Relaxed structures: MgGeO3

A uniaxial stress strained MgGeO3 along [11-20]. Positive strain is tensile. Indices refer to the conventional cell of the ordered crystal (R-3). The atoms and the rest of the lattice relaxed, so that the only stress is the imposed one.

MgGeO3 (R-3), -0.75% uniaxial strain along [11-20], relaxed in LDA (VASP):
{"group": "P-1", "cell": {"a": 4.882, "b": 4.92, "c": 5.347, "alpha": 62.75, "beta": 62.93, "gamma": 60.25}, "sites": [["Ge", "2i", 0.1524, 0.1541, 0.5407], ["Mg", "2i", 0.3579, 0.3569, 0.9261], ["O", "2i", 0.0467, 0.7789, 0.7341], ["O", "2i", 0.2211, 0.5591, 0.2661], ["O", "2i", 0.4416, 0.0453, 0.7344]]}

MgGeO3 (R-3), +0.75% uniaxial strain along [11-20], relaxed in LDA (VASP):
{"group": "P-1", "cell": {"a": 4.919, "b": 4.919, "c": 5.344, "alpha": 62.64, "beta": 62.74, "gamma": 60.5}, "sites": [["Ge", "2i", 0.1532, 0.1536, 0.5412], ["Mg", "2i", 0.3574, 0.3584, 0.9248], ["O", "2i", 0.0453, 0.7792, 0.7346], ["O", "2i", 0.2208, 0.5596, 0.266], ["O", "2i", 0.4416, 0.0451, 0.7343]]}

MgGeO3 (R-3), +1.5% uniaxial strain along [11-20], relaxed in LDA (VASP):
{"group": "P-1", "cell": {"a": 4.919, "b": 4.919, "c": 5.338, "alpha": 62.66, "beta": 62.84, "gamma": 61.0}, "sites": [["Ge", "2i", 0.1534, 0.1542, 0.5414], ["Mg", "2i", 0.3566, 0.3587, 0.9241], ["O", "2i", 0.0447, 0.7794, 0.735], ["O", "2i", 0.2206, 0.5601, 0.2663], ["O", "2i", 0.4421, 0.0444, 0.7343]]}

MgGeO3 (R-3), +1.5% uniaxial strain along [11-20], other dimensions held, relaxed in LDA (VASP):
{"group": "P-1", "cell": {"a": 4.938, "b": 4.938, "c": 5.351, "alpha": 62.75, "beta": 62.75, "gamma": 60.74}, "sites": [["Ge", "2i", 0.1534, 0.1539, 0.5411], ["Mg", "2i", 0.3572, 0.3591, 0.9237], ["O", "2i", 0.0448, 0.7801, 0.7342], ["O", "2i", 0.2204, 0.5593, 0.2666], ["O", "2i", 0.4417, 0.0447, 0.734]]}
